ScSeS (P21)

The starting structure is a calculated one from the Alexandria database (agm002131194).

The geometry is from r2SCAN (our DFT code, 500 eV cutoff) under symmetry constraints. Values from PBEsol (our DFT code) and the machine-learned potential MACE-MPA-0 follow a separate relaxation.

Computing times, on virtual CPUs of a shared AMD EPYC server
Method | k-points | One run
r2SCAN (our DFT code) | 10×7×6 | 1.7 min on 1 CPU
r2SCAN (VASP) | 10×7×6 | not given
PBEsol (our DFT code) | 10×7×6 | 62 s on 1 CPU
r2SCAN+D3(BJ)-ATM (our DFT code) | 10×7×6 | 1.9 min on 1 CPU
OFR2 (VASP) | 10×7×6 | not given
HSE06 (our DFT code) | 10×7×6 | 87 s on 6 CPUs
MACE-MPA-0 | n/a | under 1 s on 1 CPU
One run is the wall time to compute the 6-atom cell from scratch, at fixed geometry with those k-points, plus any analysis of its bands, orbitals and charges, which differs between methods.

The formation energy's elemental references include the S8 molecule. A review of the runs doubts the band gap, as the cell's symmetry or starting geometry may have kept it from a lower structure.

The crystal is monoclinic, P21 (No. 4), with a = 3.866 Å, b = 5.026 Å, c = 6.617 Å, β = 103.2°. Its sites are S 2a (0.206, 0.499, 0.430); Sc 2a (0.204, 0.999, 0.314); Se 2a (0.576, 0.796, 0.021).

At 0 K, PBEsol finds no imaginary vibration at the zone centre.

Property | r2SCAN | PBEsol | MACE-MPA-0
Formation energy (eV/atom) | −1.684 | −1.525 | −1.454
Volume per atom (Å³) | 20.87 | 19.94 | 21.07
Bulk modulus (GPa) | n/a | n/a | 52

It has no band gap in r2SCAN.